Relaxed structures: Ga7AlAs8

In Ga7AlAs8, every Al atom was replaced by B, In or Sb. Each began in the structure of Ga7AlAs8, and the atoms and the lattice relaxed within its symmetry.

Ga7BAs8 (Pm), relaxed in r2SCAN:
{"group": "Pm", "cell": {"a": 6.454, "b": 7.838, "c": 6.775, "beta": 90.01}, "sites": [["As", "1a", 0.3813, 0, 0.6698], ["As", "1a", 0.8785, 0, 0.3207], ["As", "1b", 0.3276, 0.5, 0.6672], ["As", "1b", 0.8806, 0.5, 0.3748], ["As", "2c", 0.3795, 0.253, 0.166], ["As", "2c", 0.8825, 0.2783, 0.8179], ["B", "1b", 0.9958, 0.5, 0.6678], ["Ga", "1a", 0.0015, 0, 0.6638], ["Ga", "1a", 0.502, 0, 0.3318], ["Ga", "1b", 0.4988, 0.5, 0.3471], ["Ga", "2c", 0.0013, 0.262, 0.1667], ["Ga", "2c", 0.4996, 0.2604, 0.8279]]}

Ga7BAs8 (Pm), relaxed in PBEsol:
{"group": "Pm", "cell": {"a": 6.438, "b": 7.822, "c": 6.762, "beta": 90.01}, "sites": [["As", "1a", 0.3817, 0, 0.6705], ["As", "1a", 0.8788, 0, 0.32], ["As", "1b", 0.3256, 0.5, 0.6672], ["As", "1b", 0.8806, 0.5, 0.3766], ["As", "2c", 0.3798, 0.2532, 0.1658], ["As", "2c", 0.8831, 0.2794, 0.8171], ["B", "1b", 0.9957, 0.5, 0.668], ["Ga", "1a", 0.0012, 0, 0.6639], ["Ga", "1a", 0.5017, 0, 0.3322], ["Ga", "1b", 0.4987, 0.5, 0.3478], ["Ga", "2c", 0.001, 0.263, 0.1664], ["Ga", "2c", 0.5, 0.2611, 0.8275]]}

Ga7InAs8 (Pm), relaxed in PBEsol:
{"group": "Pm", "cell": {"a": 6.634, "b": 8.056, "c": 6.971, "beta": 90.0}, "sites": [["As", "1a", 0.371, 0, 0.6657], ["As", "1a", 0.8721, 0, 0.338], ["As", "1b", 0.3958, 0.5, 0.6668], ["As", "1b", 0.8706, 0.5, 0.3128], ["As", "2c", 0.3719, 0.2489, 0.1676], ["As", "2c", 0.8695, 0.2374, 0.8408], ["Ga", "1a", 0.4993, 0, 0.334], ["Ga", "1a", 0.9996, 0, 0.6669], ["Ga", "1b", 0.5006, 0.5, 0.3284], ["Ga", "2c", 0.4996, 0.246, 0.8358], ["Ga", "2c", 0.9999, 0.2449, 0.1669], ["In", "1b", 0.0014, 0.5, 0.6654]]}

Ga7SbAs8 (Pm), relaxed in PBEsol:
{"group": "Pm", "cell": {"a": 6.62, "b": 8.114, "c": 7.092, "beta": 90.44}, "sites": [["As", "1a", 0.3742, 0, 0.3351], ["As", "1a", 0.8722, 0, 0.6584], ["As", "1b", 0.4141, 0.5, 0.3321], ["As", "1b", 0.8632, 0.5, 0.7119], ["As", "2c", 0.3729, 0.2474, 0.8315], ["As", "2c", 0.8672, 0.2233, 0.1491], ["Ga", "1a", 0.0038, 0, 0.3382], ["Ga", "1a", 0.4988, 0, 0.6648], ["Ga", "1b", 0.4959, 0.5, 0.6763], ["Ga", "2c", 0.0022, 0.2406, 0.8316], ["Ga", "2c", 0.4979, 0.243, 0.161], ["Sb", "1b", 0.9894, 0.5, 0.3366]]}

Ga7SbAs8 (Pm), held on the lattice of Ga7AlAs8, relaxed in r2SCAN:
{"group": "Pm", "cell": {"a": 6.587, "b": 7.993, "c": 6.918, "beta": 90.05}, "sites": [["As", "1a", 0.372, 0, 0.6661], ["As", "1a", 0.8701, 0, 0.3408], ["As", "1b", 0.4196, 0.5, 0.6699], ["As", "1b", 0.8598, 0.5, 0.2827], ["As", "2c", 0.3707, 0.2476, 0.17], ["As", "2c", 0.8657, 0.2237, 0.8488], ["Ga", "1a", 0.0045, 0, 0.6626], ["Ga", "1a", 0.4992, 0, 0.3362], ["Ga", "1b", 0.4968, 0.5, 0.325], ["Ga", "2c", 0.0027, 0.2404, 0.1687], ["Ga", "2c", 0.4992, 0.2425, 0.8403], ["Sb", "1b", 0.9933, 0.5, 0.661]]}

Ga7SbAs8 (Pm), held on the lattice of Ga7AlAs8, relaxed in PBEsol:
{"group": "Pm", "cell": {"a": 6.574, "b": 7.985, "c": 6.908, "beta": 90.01}, "sites": [["As", "1a", 0.3732, 0, 0.665], ["As", "1a", 0.8705, 0, 0.3393], ["As", "1b", 0.415, 0.5, 0.6694], ["As", "1b", 0.8619, 0.5, 0.2871], ["As", "2c", 0.3722, 0.2478, 0.1697], ["As", "2c", 0.865, 0.2221, 0.8492], ["Ga", "1a", 0.0062, 0, 0.6605], ["Ga", "1a", 0.4997, 0, 0.3349], ["Ga", "1b", 0.4967, 0.5, 0.3256], ["Ga", "2c", 0.0044, 0.2407, 0.1691], ["Ga", "2c", 0.4981, 0.2427, 0.8394], ["Sb", "1b", 0.9896, 0.5, 0.6634]]}
